Relaxed structures: HfGeO4

In HfGeO4, one Hf atom in 4 was replaced by Ti, Y or La. All runs used one cell of 24 atoms, in which the atoms and the lattice relaxed.

Ti substituting for Hf in HfGeO4 (I41/a), 1 in 4, relaxed in r2SCAN:
24
Lattice="2.4077 2.4075 -5.233 2.4077 2.4075 5.233 4.8158 -4.8155 0" pbc="T T T"
O 6.13 -0.819 -4.369
O 3.55 0.865 -4.361
Ge 4.816 -2.408 -2.616
Hf 2.408 0 -2.61
O 5.696 -1.076 -1.813
O 3.969 1.129 -1.741
O 3.275 -1.133 -0.87
O 8.039 -1.103 -0.864
O 1.541 1.133 -0.87
O 6.407 1.102 -0.864
Ge 2.416 -2.413 0.001
Ge 7.215 -2.403 0.001
Hf 4.843 -0.004 -0.001
Hf 9.604 0.004 -0.001
O 5.909 -1.589 0.864
O 3.673 1.542 0.872
O 8.5 -0.85 1.743
O 5.946 0.85 1.743
O 3.742 -0.878 1.811
O 1.074 0.878 1.811
Ti 4.816 -2.408 2.607
Ge 2.408 0 2.617
O 6.343 -1.332 3.42
O 3.254 1.279 3.492

Ti substituting for Hf in HfGeO4 (I41/a), 1 in 4, relaxed in PBEsol:
24
Lattice="2.4071 2.4066 -5.2102 2.4071 2.4066 5.2102 4.8154 -4.8144 0" pbc="T T T"
Ge 4.823 -0.01 -5.209
O 6.134 -0.826 -4.336
O 3.551 0.876 -4.329
Ge 4.815 -2.407 -2.601
Hf 2.407 0 -2.599
O 5.704 -1.071 -1.793
O 3.959 1.128 -1.72
O 3.284 -1.135 -0.879
O 8.045 -1.097 -0.875
O 1.531 1.135 -0.879
O 6.4 1.095 -0.875
Ge 7.215 -2.399 0.001
Hf 4.841 -0.006 -0.001
Hf 9.603 0.004 -0.001
O 5.903 -1.583 0.875
O 3.671 1.53 0.881
O 8.498 -0.862 1.722
O 5.946 0.86 1.722
O 3.747 -0.885 1.791
O 1.068 0.885 1.791
Ti 4.815 -2.407 2.596
Ge 2.407 0 2.601
O 6.334 -1.337 3.417
O 3.263 1.278 3.49

Y substituting for Hf in HfGeO4 (I41/a), 1 in 4, spin-polarized, relaxed in r2SCAN:
24
Lattice="2.4467 2.4391 -5.3431 2.4467 2.4391 5.3431 4.904 -4.8888 0" pbc="T T T"
O 6.141 -0.89 -4.488
O 3.544 0.806 -4.478
Ge 4.901 -2.447 -2.66
Y 7.348 -0.008 -2.659
O 4.074 1.103 -1.84
O 5.672 -1.196 -1.697
O 3.236 -1.115 -0.872
O 1.663 1.109 -0.872
O 8.263 -1.196 -0.841
O 6.433 1.18 -0.841
Hf 4.896 -4.863 -0.005
Hf 4.907 -0.031 -0.005
Ge 2.464 2.434 0.003
Ge 7.328 2.439 0.003
O 6.109 -1.565 0.855
O 3.801 1.628 0.865
O 3.702 -0.782 1.692
O 1.197 0.776 1.692
O 8.688 -0.824 1.838
O 6.008 0.808 1.838
Ge 2.449 -0.003 2.655
Hf 4.896 2.437 2.669
O 3.272 1.331 3.503
O 6.578 -1.259 3.646

Y substituting for Hf in HfGeO4 (I41/a), 1 in 4, spin-polarized, relaxed in PBEsol:
24
Lattice="2.4451 2.4393 -5.3135 2.4451 2.4393 5.3135 4.8994 -4.8877 0" pbc="T T T"
O 6.133 -0.905 -4.446
O 3.541 0.817 -4.442
Ge 4.897 -2.446 -2.651
Y 7.342 -0.007 -2.644
O 4.063 1.098 -1.817
O 5.681 -1.197 -1.677
O 8.265 -1.197 -0.851
O 3.245 -1.11 -0.881
O 1.65 1.106 -0.881
O 6.419 1.183 -0.851
Hf 4.896 -4.869 -0.002
Hf 4.898 -0.024 -0.002
Ge 2.461 2.431 0.005
Ge 7.324 2.443 0.005
O 6.106 -1.548 0.867
O 3.799 1.617 0.871
O 3.7 -0.8 1.674
O 1.195 0.795 1.674
O 8.685 -0.832 1.813
O 5.999 0.818 1.813
Ge 2.447 -0.002 2.64
Hf 4.893 2.437 2.649
O 3.277 1.337 3.497
O 6.558 -1.256 3.636

La substituting for Hf in HfGeO4 (I41/a), 1 in 4, spin-polarized, relaxed in r2SCAN:
24
Lattice="2.464 2.4394 -5.4476 2.464 2.4394 5.4476 4.9637 -4.9145 0" pbc="T T T"
O 6.149 -0.948 -4.621
O 3.541 0.78 -4.57
Ge 4.955 -2.466 -2.706
Hf 2.473 -0.009 -2.707
La 7.419 -0.027 -2.705
O 4.122 1.085 -1.918
O 5.667 -1.237 -1.674
O 3.233 -1.113 -0.877
O 1.713 1.095 -0.877
O 8.41 -1.264 -0.812
O 6.428 1.21 -0.812
Hf 4.956 -4.872 -0.017
Hf 4.953 -0.061 -0.017
Ge 2.497 2.417 0.008
Ge 7.377 2.444 0.008
O 6.224 -1.545 0.826
O 3.868 1.642 0.878
O 3.689 -0.745 1.65
O 1.257 0.727 1.65
O 8.793 -0.827 1.922
O 6.044 0.773 1.922
Ge 2.473 -0.009 2.697
O 3.288 1.337 3.53
O 6.707 -1.256 3.774

La substituting for Hf in HfGeO4 (I41/a), 1 in 4, spin-polarized, relaxed in PBEsol:
24
Lattice="2.4642 2.4423 -5.3958 2.4642 2.4423 5.3958 4.9581 -4.9144 0" pbc="T T T"
Ge 4.909 0.017 -5.373
O 6.135 -0.97 -4.554
O 3.547 0.802 -4.511
La 7.415 -0.022 -2.676
O 4.109 1.083 -1.88
O 5.666 -1.238 -1.65
O 3.243 -1.101 -0.887
O 1.7 1.087 -0.887
O 8.408 -1.269 -0.823
O 6.422 1.224 -0.823
Hf 4.957 -4.897 -0.008
Hf 4.944 -0.032 -0.008
Ge 2.498 2.41 0.022
O 6.23 -1.517 0.841
O 3.86 1.626 0.885
O 3.682 -0.78 1.626
O 1.262 0.765 1.626
O 8.802 -0.827 1.882
O 6.027 0.782 1.882
Ge 2.472 -0.007 2.673
Ge 7.415 -0.022 2.691
Hf 4.936 2.435 2.692
O 3.298 1.344 3.516
O 6.699 -1.249 3.745
